Relaxed structures: YGa3Al2

In YGa3Al2, every Y atom was replaced by Sc, La or Lu. Each began in the structure of YGa3Al2, and the atoms and the lattice relaxed within its symmetry.

YGa3Al2 (P-3m1), relaxed in WC (GPAW):
{"group": "P-3m1", "cell": {"a": 4.546, "c": 6.173}, "sites": [["Al", "2d", "1/3", "2/3", 0.6991], ["Ga", "1b", 0, 0, 0.5], ["Ga", "2d", "1/3", "2/3", 0.253], ["Y", "1a", 0, 0, 0]]}

YGa3Al2 (P-3m1), relaxed in MS2 (GPAW):
{"group": "P-3m1", "cell": {"a": 4.54, "c": 6.2}, "sites": [["Al", "2d", "1/3", "2/3", 0.6979], ["Ga", "1b", 0, 0, 0.5], ["Ga", "2d", "1/3", "2/3", 0.2566], ["Y", "1a", 0, 0, 0]]}

YGa3Al2 (P-3m1), relaxed in r2SCAN-L (VASP):
{"group": "P-3m1", "cell": {"a": 4.529, "c": 6.241}, "sites": [["Al", "2d", "1/3", "2/3", 0.6955], ["Ga", "1b", 0, 0, 0.5], ["Ga", "2d", "1/3", "2/3", 0.2597], ["Y", "1a", 0, 0, 0]]}

ScGa3Al2 (P-3m1), relaxed in PBEsol (our DFT code):
{"group": "P-3m1", "cell": {"a": 4.473, "c": 5.882}, "sites": [["Al", "2d", "1/3", "2/3", 0.7079], ["Ga", "1b", 0, 0, 0.5], ["Ga", "2d", "1/3", "2/3", 0.2386], ["Sc", "1a", 0, 0, 0]]}

ScGa3Al2 (P-3m1), relaxed in WC (GPAW):
{"group": "P-3m1", "cell": {"a": 4.506, "c": 5.885}, "sites": [["Al", "2d", "1/3", "2/3", 0.7096], ["Ga", "1b", 0, 0, 0.5], ["Ga", "2d", "1/3", "2/3", 0.2377], ["Sc", "1a", 0, 0, 0]]}

ScGa3Al2 (P-3m1), relaxed in MS2 (GPAW):
{"group": "P-3m1", "cell": {"a": 4.498, "c": 5.907}, "sites": [["Al", "2d", "1/3", "2/3", 0.7077], ["Ga", "1b", 0, 0, 0.5], ["Ga", "2d", "1/3", "2/3", 0.2401], ["Sc", "1a", 0, 0, 0]]}

ScGa3Al2 (P-3m1), relaxed in r2SCAN-L (VASP):
{"group": "P-3m1", "cell": {"a": 4.477, "c": 5.916}, "sites": [["Al", "2d", "1/3", "2/3", 0.7092], ["Ga", "1b", 0, 0, 0.5], ["Ga", "2d", "1/3", "2/3", 0.2431], ["Sc", "1a", 0, 0, 0]]}

LaGa3Al2 (P-3m1), relaxed in PBEsol (our DFT code):
{"group": "P-3m1", "cell": {"a": 4.545, "c": 6.571}, "sites": [["Al", "2d", "1/3", "2/3", 0.6837], ["Ga", "1b", 0, 0, 0.5], ["Ga", "2d", "1/3", "2/3", 0.268], ["La", "1a", 0, 0, 0]]}

LaGa3Al2 (P-3m1), relaxed in WC (GPAW):
{"group": "P-3m1", "cell": {"a": 4.571, "c": 6.576}, "sites": [["Al", "2d", "1/3", "2/3", 0.6851], ["Ga", "1b", 0, 0, 0.5], ["Ga", "2d", "1/3", "2/3", 0.2667], ["La", "1a", 0, 0, 0]]}

LaGa3Al2 (P-3m1), relaxed in MS2 (GPAW):
{"group": "P-3m1", "cell": {"a": 4.564, "c": 6.586}, "sites": [["Al", "2d", "1/3", "2/3", 0.6854], ["Ga", "1b", 0, 0, 0.5], ["Ga", "2d", "1/3", "2/3", 0.2701], ["La", "1a", 0, 0, 0]]}

LaGa3Al2 (P-3m1), relaxed in r2SCAN-L (VASP):
{"group": "P-3m1", "cell": {"a": 4.552, "c": 6.686}, "sites": [["Al", "2d", "1/3", "2/3", 0.6796], ["Ga", "1b", 0, 0, 0.5], ["Ga", "2d", "1/3", "2/3", 0.2731], ["La", "1a", 0, 0, 0]]}

LuGa3Al2 (P-3m1), relaxed in PBEsol (our DFT code):
{"group": "P-3m1", "cell": {"a": 4.5, "c": 6.03}, "sites": [["Al", "2d", "1/3", "2/3", 0.7027], ["Ga", "1b", 0, 0, 0.5], ["Ga", "2d", "1/3", "2/3", 0.2464], ["Lu", "1a", 0, 0, 0]]}

LuGa3Al2 (P-3m1), relaxed in WC (GPAW):
{"group": "P-3m1", "cell": {"a": 4.529, "c": 6.041}, "sites": [["Al", "2d", "1/3", "2/3", 0.7046], ["Ga", "1b", 0, 0, 0.5], ["Ga", "2d", "1/3", "2/3", 0.2456], ["Lu", "1a", 0, 0, 0]]}

LuGa3Al2 (P-3m1), relaxed in MS2 (GPAW):
{"group": "P-3m1", "cell": {"a": 4.515, "c": 6.021}, "sites": [["Al", "2d", "1/3", "2/3", 0.7048], ["Ga", "1b", 0, 0, 0.5], ["Ga", "2d", "1/3", "2/3", 0.2464], ["Lu", "1a", 0, 0, 0]]}

LuGa3Al2 (P-3m1), relaxed in r2SCAN-L (VASP):
{"group": "P-3m1", "cell": {"a": 4.508, "c": 6.089}, "sites": [["Al", "2d", "1/3", "2/3", 0.7021], ["Ga", "1b", 0, 0, 0.5], ["Ga", "2d", "1/3", "2/3", 0.2519], ["Lu", "1a", 0, 0, 0]]}

ScGa3Al2 (P-3m1), held on the lattice of YGa3Al2, relaxed in r2SCAN (our DFT code):
{"group": "P-3m1", "cell": {"a": 4.521, "c": 6.262}, "sites": [["Al", "2d", "1/3", "2/3", 0.6981], ["Ga", "1b", 0, 0, 0.5], ["Ga", "2d", "1/3", "2/3", 0.2421], ["Sc", "1a", 0, 0, 0]]}

ScGa3Al2 (P-3m1), held on the lattice of YGa3Al2, relaxed in PBEsol (our DFT code):
{"group": "P-3m1", "cell": {"a": 4.52, "c": 6.166}, "sites": [["Al", "2d", "1/3", "2/3", 0.7017], ["Ga", "1b", 0, 0, 0.5], ["Ga", "2d", "1/3", "2/3", 0.2375], ["Sc", "1a", 0, 0, 0]]}

ScGa3Al2 (P-3m1), held on the lattice of YGa3Al2, relaxed in WC (GPAW):
{"group": "P-3m1", "cell": {"a": 4.546, "c": 6.172}, "sites": [["Al", "2d", "1/3", "2/3", 0.7035], ["Ga", "1b", 0, 0, 0.5], ["Ga", "2d", "1/3", "2/3", 0.2365], ["Sc", "1a", 0, 0, 0]]}

ScGa3Al2 (P-3m1), held on the lattice of YGa3Al2, relaxed in MS2 (GPAW):
{"group": "P-3m1", "cell": {"a": 4.54, "c": 6.199}, "sites": [["Al", "2d", "1/3", "2/3", 0.7016], ["Ga", "1b", 0, 0, 0.5], ["Ga", "2d", "1/3", "2/3", 0.24], ["Sc", "1a", 0, 0, 0]]}

ScGa3Al2 (P-3m1), held on the lattice of YGa3Al2, relaxed in r2SCAN-L (VASP):
{"group": "P-3m1", "cell": {"a": 4.528, "c": 6.243}, "sites": [["Al", "2d", "1/3", "2/3", 0.7062], ["Ga", "1b", 0, 0, 0.5], ["Ga", "2d", "1/3", "2/3", 0.2472], ["Sc", "1a", 0, 0, 0]]}
